Relaxed structures: PtSSe

The S and Se atoms of PtSSe were arranged in different patterns on the sites that they share. All patterns used one cell of 12 atoms with 8 of these sites, and the atoms and the lattice relaxed.

PtSSe (R-3m), R-3m order with 25% unlike pairs, relaxed in r2SCAN+D3(BJ) (VASP):
{"group": "R-3m", "cell": {"a": 3.623, "c": 32.039}, "sites": [["Pt", "6c", 0, 0, 0.0761], ["S", "6c", 0, 0, 0.372], ["Se", "6c", 0, 0, 0.2152]]}

PtSSe (R-3m), R-3m order with 25% unlike pairs, relaxed in rev-vdW-DF2 (VASP):
{"group": "R-3m", "cell": {"a": 3.654, "c": 31.453}, "sites": [["Pt", "6c", 0, 0, 0.0749], ["S", "6c", 0, 0, 0.3701], ["Se", "6c", 0, 0, 0.2153]]}

PtSSe (R3m), R3m order with 50% unlike pairs, relaxed in r2SCAN+D3(BJ) (VASP):
{"group": "R3m", "cell": {"a": 3.624, "c": 32.226}, "sites": [["Pt", "3a", 0, 0, 0.0792], ["Pt", "3a", 0, 0, 0.9182], ["S", "3a", 0, 0, 0.2138], ["S", "3a", 0, 0, 0.3753], ["Se", "3a", 0, 0, 0.626], ["Se", "3a", 0, 0, 0.7876]]}

PtSSe (R3m), R3m order with 50% unlike pairs, relaxed in rev-vdW-DF2 (VASP):
{"group": "R3m", "cell": {"a": 3.658, "c": 31.531}, "sites": [["Pt", "3a", 0, 0, 0.0806], ["Pt", "3a", 0, 0, 0.9222], ["S", "3a", 0, 0, 0.6269], ["S", "3a", 0, 0, 0.7859], ["Se", "3a", 0, 0, 0.2126], ["Se", "3a", 0, 0, 0.3717]]}

PtSSe (R-3m), R-3m order with 38% unlike pairs, relaxed in r2SCAN+D3(BJ) (VASP):
{"group": "R-3m", "cell": {"a": 3.622, "c": 64.832}, "sites": [["Pt", "6c", 0, 0, 0.0432], ["Pt", "6c", 0, 0, 0.4625], ["S", "6c", 0, 0, 0.1857], ["S", "6c", 0, 0, 0.3953], ["Se", "6c", 0, 0, 0.1084], ["Se", "6c", 0, 0, 0.3107]]}

PtSSe (R-3m), R-3m order with 38% unlike pairs, relaxed in rev-vdW-DF2 (VASP):
{"group": "R-3m", "cell": {"a": 3.654, "c": 63.536}, "sites": [["Pt", "6c", 0, 0, 0.0425], ["Pt", "6c", 0, 0, 0.463], ["S", "6c", 0, 0, 0.1848], ["S", "6c", 0, 0, 0.3951], ["Se", "6c", 0, 0, 0.1084], ["Se", "6c", 0, 0, 0.3119]]}

PtSSe (R3m), R3m order with 12% unlike pairs, relaxed in r2SCAN+D3(BJ) (VASP):
{"group": "R3m", "cell": {"a": 3.621, "c": 64.954}, "sites": [["Pt", "3a", 0, 0, 0.0414], ["Pt", "3a", 0, 0, 0.4642], ["Pt", "3a", 0, 0, 0.5393], ["Pt", "3a", 0, 0, 0.9551], ["S", "3a", 0, 0, 0.1878], ["S", "3a", 0, 0, 0.6031], ["S", "3a", 0, 0, 0.816], ["S", "3a", 0, 0, 0.891], ["Se", "3a", 0, 0, 0.1101], ["Se", "3a", 0, 0, 0.309], ["Se", "3a", 0, 0, 0.3957], ["Se", "3a", 0, 0, 0.6872]]}

PtSSe (R3m), R3m order with 12% unlike pairs, relaxed in rev-vdW-DF2 (VASP):
{"group": "R3m", "cell": {"a": 3.653, "c": 63.74}, "sites": [["Pt", "3a", 0, 0, 0.0407], ["Pt", "3a", 0, 0, 0.4647], ["Pt", "3a", 0, 0, 0.5387], ["Pt", "3a", 0, 0, 0.9558], ["S", "3a", 0, 0, 0.1869], ["S", "3a", 0, 0, 0.6034], ["S", "3a", 0, 0, 0.8169], ["S", "3a", 0, 0, 0.8909], ["Se", "3a", 0, 0, 0.1101], ["Se", "3a", 0, 0, 0.3102], ["Se", "3a", 0, 0, 0.3956], ["Se", "3a", 0, 0, 0.6861]]}
